Relaxed structures: ZnTe

Films of ZnTe with (110) faces were cut to different thicknesses. Each has the bulk's composition, and bare surfaces. The in-plane lattice was held at the bulk's, and all atoms relaxed.

The (110) surface of ZnTe (F-43m), 4.3 Å film, relaxed in PBEsol (Quantum ESPRESSO):
4
Lattice="6.0645 0 0 0 4.2883 0 0 0 15.1455" pbc="T T F"
Te 4.324 0 6.256
Zn 3.257 2.144 7.249
Zn 0.224 0 7.897
Te 1.292 2.144 8.89

The (110) surface of ZnTe (F-43m), 6.4 Å film, relaxed in PBEsol (Quantum ESPRESSO):
6
Lattice="6.0645 0 0 0 4.2883 0 0 0 17.291" pbc="T T F"
Te 4.546 0 6.318
Zn 3.282 2.144 6.983
Zn 5.788 0 8.646
Te 1.297 2.144 8.646
Zn 3.282 2.144 10.308
Te 4.546 0 10.973

The (110) surface of ZnTe (F-43m), 8.6 Å film, relaxed in PBEsol (Quantum ESPRESSO):
8
Lattice="6.0645 0 0 0 4.2883 0 0 0 19.4366" pbc="T T F"
Te 4.543 0 6.265
Zn 3.345 2.144 7.061
Zn 5.9 0 8.496
Te 1.373 2.144 8.725
Te 4.405 0 10.712
Zn 2.868 2.144 10.941
Zn 0.313 0 12.375
Te 1.511 2.144 13.171

The (110) surface of ZnTe (F-43m), 10.7 Å film, relaxed in PBEsol (Quantum ESPRESSO):
10
Lattice="6.0645 0 0 0 4.2883 0 0 0 21.5821" pbc="T T F"
Te 4.594 0 6.294
Zn 3.372 2.144 7.028
Zn 5.91 0 8.56
Te 1.383 2.144 8.662
Te 4.462 0 10.791
Zn 2.922 2.144 10.791
Te 1.383 2.144 12.92
Zn 5.91 0 13.022
Zn 3.372 2.144 14.554
Te 4.594 0 15.288
